Relaxed structures: HfZr2S2Se4

In HfZr2S2Se4, one Se atom in 16 (site 3 of 4) was replaced by P, As or Bi. All runs used one cell of 36 atoms, in which the atoms and the lattice relaxed.

HfZr2S2Se4 (P3m1), relaxed in PBE+D3(BJ) (VASP):
{"group": "P3m1", "cell": {"a": 3.695, "c": 17.854}, "sites": [["Hf", "1a", 0, 0, 0.0069], ["S", "1b", "1/3", "2/3", 0.0843], ["S", "1b", "1/3", "2/3", 0.4158], ["Se", "1b", "1/3", "2/3", 0.7552], ["Se", "1c", "2/3", "1/3", 0.2452], ["Se", "1c", "2/3", "1/3", 0.5742], ["Se", "1c", "2/3", "1/3", 0.9163], ["Zr", "1a", 0, 0, 0.3373], ["Zr", "1a", 0, 0, 0.6647]]}

P substituting for Se (site 3 of 4) in HfZr2S2Se4 (P3m1), 1 in 16, relaxed in PBE+D3(BJ) (VASP):
{"group": "P3m1", "cell": {"a": 7.378, "c": 17.572}, "sites": [["Hf", "1c", "2/3", "1/3", 0.9948], ["Hf", "3d", 0.1628, 0.3257, 0.996], ["P", "1a", 0, 0, 0.0811], ["S", "1b", "1/3", "2/3", 0.5833], ["S", "1b", "1/3", "2/3", 0.9182], ["S", "3d", 0.334, 0.167, 0.5836], ["S", "3d", 0.3358, 0.1679, 0.9153], ["Se", "1a", 0, 0, 0.4257], ["Se", "1a", 0, 0, 0.7569], ["Se", "1b", "1/3", "2/3", 0.2418], ["Se", "3d", 0.0007, 0.5004, 0.7573], ["Se", "3d", 0.3297, 0.1648, 0.2403], ["Se", "3d", 0.5007, 0.0013, 0.0868], ["Se", "3d", 0.5011, 0.0022, 0.4246], ["Zr", "1c", "2/3", "1/3", 0.3311], ["Zr", "1c", "2/3", "1/3", 0.6643], ["Zr", "3d", 0.1666, 0.3332, 0.3334], ["Zr", "3d", 0.1667, 0.3333, 0.6637]]}

As substituting for Se (site 3 of 4) in HfZr2S2Se4 (P3m1), 1 in 16, relaxed in PBE+D3(BJ) (VASP):
{"group": "P3m1", "cell": {"a": 7.384, "c": 17.608}, "sites": [["As", "1a", 0, 0, 0.0882], ["Hf", "1c", "2/3", "1/3", 0.9943], ["Hf", "3d", 0.165, 0.33, 0.9949], ["S", "1b", "1/3", "2/3", 0.5832], ["S", "1b", "1/3", "2/3", 0.917], ["S", "3d", 0.3339, 0.1669, 0.5836], ["S", "3d", 0.3345, 0.1673, 0.9154], ["Se", "1a", 0, 0, 0.426], ["Se", "1a", 0, 0, 0.7563], ["Se", "1b", "1/3", "2/3", 0.2425], ["Se", "3d", 0.0005, 0.5003, 0.7567], ["Se", "3d", 0.3288, 0.1644, 0.2407], ["Se", "3d", 0.5007, 0.0014, 0.0861], ["Se", "3d", 0.5015, 0.003, 0.4246], ["Zr", "1c", "2/3", "1/3", 0.331], ["Zr", "1c", "2/3", "1/3", 0.6638], ["Zr", "3d", 0.1667, 0.3333, 0.6634], ["Zr", "3d", 0.1667, 0.3334, 0.3339]]}

Bi substituting for Se (site 3 of 4) in HfZr2S2Se4 (P3m1), 1 in 16, relaxed in PBE+D3(BJ) (VASP):
{"group": "P3m1", "cell": {"a": 7.366, "c": 18.077}, "sites": [["Bi", "1a", 0, 0, 0.1055], ["Hf", "1c", "2/3", "1/3", 0.991], ["Hf", "3d", 0.1692, 0.3383, 0.986], ["S", "1b", "1/3", "2/3", 0.5842], ["S", "1b", "1/3", "2/3", 0.9098], ["S", "3d", 0.333, 0.1665, 0.584], ["S", "3d", 0.335, 0.1675, 0.9128], ["Se", "1a", 0, 0, 0.4278], ["Se", "1a", 0, 0, 0.7534], ["Se", "1b", "1/3", "2/3", 0.248], ["Se", "3d", 0.0009, 0.5005, 0.0803], ["Se", "3d", 0.3325, 0.1663, 0.2482], ["Se", "3d", 0.5003, 0.0005, 0.7532], ["Se", "3d", 0.5005, 0.001, 0.4282], ["Zr", "1c", "2/3", "1/3", 0.3373], ["Zr", "1c", "2/3", "1/3", 0.6618], ["Zr", "3d", 0.1666, 0.3332, 0.662], ["Zr", "3d", 0.1672, 0.3343, 0.3389]]}
